Monoclinic EuGa from first principles

The starting structure is Crystallography Open Database 8103654.

PBEsol: plane-wave DFT (our DFT code), gave the structure
HSE06: hybrid DFT (our DFT code), at the PBEsol geometry
PET-OMat-S: machine-learned potential, relaxed for itself

Computing times, on virtual CPUs of a shared AMD EPYC server
Method | k-points | One run
PBEsol (our DFT code) | 7×7×7 | 2.4 min on 2 CPUs
r2SCAN (VASP) | 7×7×7 | not given
HSE06 (our DFT code) | 7×7×7 | 1.9 min on 16 CPUs
HISS (our DFT code) | 7×7×7 | 91 s on 16 CPUs
PET-OMat-S | n/a | under 1 s on 1 CPU
One run is the wall time to compute the 8-atom cell from scratch, at fixed geometry with those k-points, plus any analysis of its bands, orbitals and charges, which differs between methods.

PBEsol: Without U the 4f levels lie too near the Fermi level. HSE06: An open 4f shell can settle in one of several states, which need not be the lowest. HSE06 tends to make a metal's bands too wide and its moments too large, so a GGA is often nearer to measurement. The density of states is a broadened average over interpolated bands, and can be 20% or more from the value at the Fermi level itself. Bulk EuGa was computed with parallel spins. At its relaxed geometry under PBEsol, the lower of two antiparallel starts ends within 15 meV per magnetic atom, so the true order is left open.

The crystal is monoclinic (C2/m). Its primitive cell in extended XYZ format, in Å:
8
Lattice="5.2802 0.0454 -0.2442 0.6 6.2775 0.0399 0.8976 2.4131 5.7567" pbc="T T T"
Ga 2.544 4.378 4.58
Ga 4.234 4.358 0.972
Ga 2.419 6.002 2.178
Ga 4.359 2.734 3.375
Eu 1.628 2.926 1.893
Eu 5.149 5.81 3.659
Eu 2.517 7.605 5.01
Eu 4.261 1.131 0.543

Property | PBEsol | HSE06 | PET-OMat-S
Formation energy (eV/atom) | −0.543 | n/a | −0.501
Spin moment per atom (μB) | 3.47 | 3.54 | n/a
Volume per atom (Å³) | 23.90 | n/a | 26.03
Bulk modulus (GPa) | 43 | n/a | 35
Density of states at E_F (states/eV per atom) | 1.28 | 0.49 | n/a
Shear modulus (GPa) | 21 | n/a | 22

It has no band gap in PBEsol, and the states at the Fermi level are mainly Eu f. It has none in HSE06 or HISS either.

At 0 K, PBEsol finds no imaginary vibration at the zone centre.